Computed properties of SnSi3CGe3 (Pm)

The starting structure is that of SiGe (F-43m), with 1/4 of the Si replaced by Sn and 1/4 of the Ge replaced by C in one ordered arrangement.

How was it computed?
PBEsol: plane-wave DFT (VASP), gave the structure
MACE-MPA-0: machine-learned potential, relaxed for itself

Computing times, on virtual CPUs of a shared Intel Xeon server
Method | k-points | One run
PBEsol (VASP) | 6×10×6 | 3 min on 2 CPUs
r2SCAN (VASP) | 6×10×6 | 2.7 min on 8 CPUs
MACE-MPA-0 | n/a | under 1 s on 1 CPU
One run is the wall time to compute the 8-atom cell from scratch, at fixed geometry with those k-points, plus any analysis of its bands, orbitals and charges, which differs between methods.

The formation energy's elemental references include diamond-cubic C. The hardness isn't simulated, but is estimated as 0.151 times the shear modulus, by Teter's empirical rule. In tests on known covalent crystals, that was typically within 20% of the measured hardness, and at times 50% off. It leaves out the hardening of real samples by alloying, dopants and other defects. The density of states is a broadened average over interpolated bands, and can be 20% or more from the value at the Fermi level itself. The k-mesh alone can make changes of about 3% in the density of states, so its trend here is hardly resolved.

Where are the atoms?
Monoclinic, Pm (No. 6), with a = 6.588 Å, b = 3.752 Å, c = 6.718 Å, β = 109.0°
C 1b (0.361, 1/2, 0.604)
Si 1a (0.000, 0, 0.990), 1b (0.045, 1/2, 0.514), 1a (0.468, 0, 0.526)
Ge 1b (0.898, 1/2, 0.138), 1a (0.366, 0, 0.151), 1a (0.873, 0, 0.619)
Sn 1b (0.490, 1/2, 0.958)

What does the calculation predict?
Property | Method and value
Formation energy (eV/atom) | PBEsol gives 0.318, MACE-MPA-0 gives 0.257
Bulk modulus (GPa) | MACE-MPA-0 gives 65
Vickers hardness estimate (GPa) | MACE-MPA-0 gives 4.1
Density of states within 0.4 eV of E_F (states/eV per atom) | PBEsol gives 0.19

Local-orbital LDA in the program CP2K disagrees on the Vickers hardness estimate, giving 7.3 GPa.

What is known of its stability?
At 0 K, PBEsol finds a vibration that is very soft or unstable, though local-orbital LDA in the program CP2K finds no imaginary vibration at the zone centre. In PBEsol it is unstable against its elements.